Relaxed structures: HfSn3S2Se6

In HfSn3S2Se6, one S atom in 8 (next to 3 Sn) was replaced by Cl or Te. All runs used one cell of 48 atoms, in which the atoms and the lattice relaxed.

HfSn3S2Se6 (Pm), relaxed in r2SCAN+D3(BJ) (our DFT code):
{"group": "Pm", "cell": {"a": 6.547, "b": 3.767, "c": 12.38, "beta": 90.37}, "sites": [["Hf", "1a", 0.9902, 0, 0.0095], ["S", "1a", 0.6608, 0, 0.1145], ["S", "1b", 0.1701, 0.5, 0.6181], ["Se", "1a", 0.3228, 0, 0.8737], ["Se", "1a", 0.3351, 0, 0.3745], ["Se", "1a", 0.6713, 0, 0.6308], ["Se", "1b", 0.1671, 0.5, 0.1299], ["Se", "1b", 0.8329, 0.5, 0.374], ["Se", "1b", 0.8448, 0.5, 0.8754], ["Sn", "1a", 0.004, 0, 0.5019], ["Sn", "1b", 0.5004, 0.5, 0.9948], ["Sn", "1b", 0.5005, 0.5, 0.5028]]}

HfSn3S2Se6 (Pm), relaxed in rVV10 (our DFT code):
{"group": "Pm", "cell": {"a": 6.713, "b": 3.858, "c": 12.076, "beta": 90.27}, "sites": [["Hf", "1a", 0.9895, 0, 0.013], ["S", "1a", 0.6668, 0, 0.1177], ["S", "1b", 0.1688, 0.5, 0.6242], ["Se", "1a", 0.3131, 0, 0.8668], ["Se", "1a", 0.3357, 0, 0.3694], ["Se", "1a", 0.6706, 0, 0.6387], ["Se", "1b", 0.1675, 0.5, 0.1345], ["Se", "1b", 0.8314, 0.5, 0.3683], ["Se", "1b", 0.8516, 0.5, 0.8709], ["Sn", "1a", 0.003, 0, 0.5024], ["Sn", "1b", 0.4997, 0.5, 0.5043], ["Sn", "1b", 0.5022, 0.5, 0.9898]]}

HfSn3S2Se6 (Pm), relaxed in rev-vdW-DF2 (CP2K):
{"group": "Pm", "cell": {"a": 6.686, "b": 3.843, "c": 12.05, "beta": 90.35}, "sites": [["Hf", "1a", 0.9905, 0, 0.0115], ["S", "1a", 0.671, 0, 0.1184], ["S", "1b", 0.1686, 0.5, 0.6256], ["Se", "1a", 0.3124, 0, 0.8668], ["Se", "1a", 0.3347, 0, 0.3691], ["Se", "1a", 0.6704, 0, 0.639], ["Se", "1b", 0.1652, 0.5, 0.1338], ["Se", "1b", 0.8307, 0.5, 0.3679], ["Se", "1b", 0.8526, 0.5, 0.871], ["Sn", "1a", 0.0021, 0, 0.5022], ["Sn", "1b", 0.4995, 0.5, 0.5043], ["Sn", "1b", 0.5022, 0.5, 0.9904]]}

Cl substituting for S (next to 3 Sn) in HfSn3S2Se6 (Pm), 1 in 8, relaxed in r2SCAN+D3(BJ) (our DFT code):
48
Lattice="6.5882 7.5439 0.0068 6.5882 -7.5439 0.0068 -6.6003 0 -12.2723" pbc="T T T"
Sn -3.324 -1.885 -12.217
Sn 3.264 -1.887 -12.21
Sn -3.325 1.886 -12.217
Sn 3.263 1.886 -12.192
Se 1 -5.658 -10.732
Se -2.131 -3.766 -10.705
Se 0.999 -1.885 -10.739
Se -2.127 0 -10.721
Se 4.457 -0.006 -10.698
Se 0.991 1.886 -10.741
Se -2.127 3.772 -10.721
Se 0.999 5.657 -10.739
Se 2.156 -0.006 -7.761
Se 2.156 3.778 -7.761
Se 2.19 -3.793 -7.742
Se 8.778 0.021 -7.736
Cl -1.095 1.886 -7.661
S -1.08 -1.874 -7.59
S 5.508 -1.898 -7.583
S 5.487 1.886 -7.596
Sn 3.311 -1.892 -6.183
Sn 3.301 1.886 -6.186
Sn 3.311 5.664 -6.183
Sn 3.166 -5.658 -6.078
Sn 6.648 -3.658 -6.069
Sn 0.059 -0.114 -6.076
Sn 6.55 0.01 -6.146
Sn 6.55 3.762 -6.146
Se 4.41 -3.803 -4.613
Se -2.178 0.031 -4.62
Se 4.356 -0.006 -4.582
Se 1.071 1.886 -4.611
Se 4.356 3.778 -4.582
Se 1.136 -1.947 -4.527
Se 7.724 -1.825 -4.52
Se 7.63 1.886 -4.509
Se 5.478 -5.658 -1.59
Se 5.481 -1.892 -1.605
Se 5.48 1.886 -1.606
Se 5.481 5.664 -1.605
S 8.775 -3.774 -1.414
S 2.186 0.002 -1.421
S 8.784 0.004 -1.411
S 8.784 3.768 -1.411
Hf 6.631 -3.775 -0.105
Hf 0.043 0.003 -0.112
Hf 6.631 -0.002 -0.118
Hf 6.631 3.774 -0.118

Cl substituting for S (next to 3 Sn) in HfSn3S2Se6 (Pm), 1 in 8, relaxed in rVV10 (our DFT code):
48
Lattice="6.7321 7.7196 0.0147 6.7321 -7.7196 0.0147 -6.7595 0 -12.1266" pbc="T T T"
Sn -3.418 -1.929 -12.014
Sn 3.314 -1.931 -11.999
Sn -3.419 1.93 -12.011
Sn 3.312 1.93 -11.966
Se 0.964 -5.79 -10.555
Se 0.961 -1.928 -10.566
Se 0.945 1.93 -10.571
Se 0.961 5.788 -10.566
Se -2.146 -3.849 -10.5
Se -2.139 -0.003 -10.529
Se 4.586 -0.011 -10.485
Se -2.139 3.863 -10.529
Se 2.229 -3.88 -7.72
Se 2.186 -0.002 -7.734
Se 8.961 0.021 -7.706
Se 2.186 3.862 -7.734
S -1.107 -1.917 -7.552
Cl -1.133 1.93 -7.622
S 5.6 1.93 -7.556
S 5.625 -1.942 -7.538
Sn 3.379 -1.936 -6.122
Sn 6.687 0.012 -6.069
Sn 3.366 1.93 -6.12
Sn 6.687 3.848 -6.069
Sn 3.379 5.796 -6.122
Sn 3.233 -5.79 -6.011
Sn 6.79 -3.74 -5.97
Sn 0.057 -0.12 -5.985
Se 4.491 -3.889 -4.5
Se -2.241 0.029 -4.515
Se 4.438 -0.006 -4.475
Se 1.098 1.93 -4.485
Se 4.438 3.866 -4.475
Se 1.164 -1.997 -4.411
Se 7.897 -1.863 -4.396
Se 7.8 1.93 -4.39
Se 5.59 -5.79 -1.596
Se 5.601 -1.941 -1.624
Se 5.598 1.93 -1.627
Se 5.601 5.8 -1.624
S 8.949 -3.866 -1.417
S 2.217 0.006 -1.432
S 8.965 0.006 -1.413
S 8.965 3.854 -1.413
Hf 0.061 0.005 -0.154
Hf 6.792 -0.003 -0.162
Hf 6.792 3.862 -0.162
Hf 6.793 -3.865 -0.139

Cl substituting for S (next to 3 Sn) in HfSn3S2Se6 (Pm), 1 in 8, relaxed in rev-vdW-DF2 (CP2K):
48
Lattice="6.703 7.6909 0.012 6.703 -7.6909 0.012 -6.7253 0 -12.108" pbc="T T T"
Sn -3.396 -1.922 -12.005
Sn 3.307 -1.924 -11.993
Sn -3.395 1.923 -12.004
Sn 3.304 1.923 -11.956
Se 0.954 -1.923 -10.56
Se 0.939 1.923 -10.564
Se 0.954 5.769 -10.56
Se 0.958 -5.768 -10.55
Se -2.122 -3.834 -10.492
Se -2.117 -0.003 -10.52
Se 4.581 -0.012 -10.48
Se -2.117 3.849 -10.52
Se 2.223 -3.866 -7.71
Se 2.18 -0.001 -7.723
Se 8.926 0.021 -7.698
Se 2.18 3.847 -7.723
S -1.1 -1.907 -7.553
Cl -1.125 1.923 -7.623
S 5.579 1.923 -7.561
S 5.603 -1.938 -7.541
Sn 3.364 -1.928 -6.111
Sn 6.664 0.011 -6.059
Sn 3.354 1.923 -6.109
Sn 6.664 3.834 -6.059
Sn 3.364 5.773 -6.111
Sn 3.221 -5.768 -5.998
Sn 6.763 -3.729 -5.957
Sn 0.06 -0.116 -5.969
Se 4.473 -3.872 -4.486
Se -2.23 0.026 -4.498
Se 4.423 -0.006 -4.464
Se 1.099 1.923 -4.468
Se 4.423 3.852 -4.464
Se 1.162 -1.989 -4.398
Se 7.865 -1.857 -4.386
Se 7.767 1.923 -4.381
Se 5.581 -5.768 -1.592
Se 5.594 -1.934 -1.619
Se 5.592 1.923 -1.619
Se 5.594 5.78 -1.619
S 8.889 -3.851 -1.432
S 2.186 0.006 -1.444
S 8.904 0.007 -1.425
S 8.904 3.839 -1.425
Hf 6.761 -0.007 -0.153
Hf 6.761 3.852 -0.153
Hf 6.762 -3.853 -0.134
Hf 0.059 0.007 -0.146

Te substituting for S (next to 3 Sn) in HfSn3S2Se6 (Pm), 1 in 8, relaxed in r2SCAN+D3(BJ) (our DFT code):
48
Lattice="6.576 7.5611 -0.0273 6.576 -7.5611 -0.0273 -6.5294 0 -12.4131" pbc="T T T"
Sn -3.248 -1.9 -12.396
Sn 3.328 -1.88 -12.423
Sn -3.25 1.89 -12.363
Sn 3.357 1.89 -12.425
Se 1.065 -5.671 -10.908
Se -2.078 -3.781 -10.892
Se 1.07 -1.886 -10.918
Se -2.085 -0.027 -10.895
Se 4.498 0 -10.919
Se 1.101 1.89 -10.935
Se -2.085 3.807 -10.895
Se 1.07 5.666 -10.918
Te -1.101 1.89 -8.044
Se 2.124 -3.765 -7.806
Se 2.243 -0.031 -7.82
Se 8.7 -0.016 -7.834
Se 2.243 3.812 -7.82
S 5.487 -1.854 -7.67
S 5.48 1.89 -7.657
S -1.089 -1.926 -7.643
Sn 6.608 -3.725 -6.251
Sn 3.237 -5.671 -6.24
Sn 3.32 -1.904 -6.235
Sn 0.032 -0.055 -6.224
Sn 6.544 0.004 -6.221
Sn 3.305 1.89 -6.241
Sn 6.544 3.776 -6.221
Sn 3.32 5.685 -6.235
Se 4.398 -3.794 -4.675
Se 7.7 -1.884 -4.652
Se 1.105 1.89 -4.666
Se 1.124 -1.896 -4.625
Se -2.178 0.013 -4.648
Se 4.375 0 -4.641
Se 7.68 1.89 -4.641
Se 4.375 3.78 -4.641
Se 5.487 -5.671 -1.641
Se 5.496 -1.893 -1.641
Se 5.478 1.89 -1.623
Se 5.496 5.674 -1.641
S 8.805 -3.794 -1.459
S 8.807 -0.007 -1.48
S 8.807 3.788 -1.48
S 2.229 0.013 -1.432
Hf 6.651 -0.006 -0.163
Hf 6.651 3.787 -0.163
Hf 6.644 -3.776 -0.147
Hf 0.068 -0.004 -0.12

Te substituting for S (next to 3 Sn) in HfSn3S2Se6 (Pm), 1 in 8, relaxed in rVV10 (our DFT code):
48
Lattice="6.7508 7.7445 -0.0235 6.7508 -7.7445 -0.0235 -6.709 0 -12.0991" pbc="T T T"
Sn -3.368 -1.956 -12.023
Sn 3.383 -1.916 -12.047
Sn -3.365 1.936 -11.993
Sn 3.454 1.936 -12.042
Se 1.042 -5.808 -10.566
Se 1.042 -1.928 -10.578
Se 1.094 1.936 -10.611
Se 1.042 5.801 -10.578
Se -2.072 -3.868 -10.524
Se -2.082 -0.029 -10.536
Se 4.679 -0.004 -10.547
Se -2.082 3.901 -10.536
Te -1.127 1.936 -7.937
Se 2.179 -3.851 -7.7
Se 2.311 -0.034 -7.719
Se 8.93 -0.021 -7.724
Se 2.311 3.907 -7.719
S -1.112 -1.979 -7.523
S 5.639 -1.893 -7.547
S 5.635 1.936 -7.533
Sn 3.308 -5.808 -6.097
Sn 6.8 -3.8 -6.096
Sn 3.416 -1.954 -6.089
Sn 0.05 -0.073 -6.072
Sn 6.716 0.006 -6.065
Sn 3.396 1.936 -6.099
Sn 6.716 3.866 -6.065
Sn 3.416 5.826 -6.089
Se 4.517 -3.891 -4.496
Se 7.913 -1.928 -4.458
Se -2.234 0.019 -4.473
Se 4.483 0.002 -4.456
Se 1.139 1.936 -4.484
Se 4.483 3.871 -4.456
Se 1.162 -1.944 -4.434
Se 7.891 1.936 -4.444
Se 5.63 -5.808 -1.651
Se 5.64 -1.942 -1.651
Se 5.64 5.815 -1.651
Se 5.617 1.936 -1.626
S 8.989 -3.89 -1.453
S 8.998 -0.006 -1.481
S 8.998 3.878 -1.481
S 2.238 0.018 -1.429
Hf 6.821 -3.869 -0.171
Hf 6.837 -0.015 -0.204
Hf 6.837 3.887 -0.204
Hf 0.07 -0.003 -0.147

Te substituting for S (next to 3 Sn) in HfSn3S2Se6 (Pm), 1 in 8, relaxed in rev-vdW-DF2 (CP2K):
48
Lattice="6.7255 7.7151 -0.0216 6.7255 -7.7151 -0.0216 -6.6872 0 -12.0782" pbc="T T T"
Sn -3.362 -1.952 -12.016
Sn 3.364 -1.906 -12.037
Sn -3.356 1.929 -11.994
Sn 3.441 1.929 -12.027
Se 1.029 -5.786 -10.551
Se 1.026 -1.918 -10.564
Se 1.071 1.929 -10.599
Se 1.026 5.776 -10.564
Se -2.066 -3.851 -10.506
Se -2.075 -0.025 -10.529
Se 4.659 -0.006 -10.528
Se -2.075 3.882 -10.529
Te -1.117 1.929 -7.908
Se 2.175 -3.834 -7.688
Se 2.304 -0.033 -7.703
Se 8.901 -0.023 -7.71
Se 2.304 3.89 -7.703
S -1.106 -1.969 -7.52
S 5.62 -1.889 -7.542
S 5.618 1.929 -7.53
Sn 3.306 -5.786 -6.087
Sn 6.777 -3.793 -6.076
Sn 3.404 -1.947 -6.072
Sn 0.051 -0.065 -6.054
Sn 3.385 1.929 -6.084
Sn 3.404 5.804 -6.072
Sn 6.699 0.005 -6.047
Sn 6.699 3.852 -6.047
Se 4.502 -3.875 -4.476
Se -2.224 0.017 -4.454
Se 1.144 1.929 -4.461
Se 1.16 -1.937 -4.418
Se 7.886 -1.92 -4.44
Se 4.472 0.001 -4.441
Se 7.867 1.929 -4.431
Se 4.472 3.856 -4.441
Se 5.631 -5.786 -1.64
Se 5.633 -1.938 -1.639
Se 5.614 1.929 -1.624
Se 5.633 5.795 -1.639
S 8.923 -3.87 -1.463
S 8.934 0.002 -1.486
S 8.934 3.855 -1.486
S 2.198 0.013 -1.442
Hf 6.787 -3.855 -0.15
Hf 6.799 -0.014 -0.188
Hf 6.799 3.871 -0.188
Hf 0.061 -0.002 -0.129
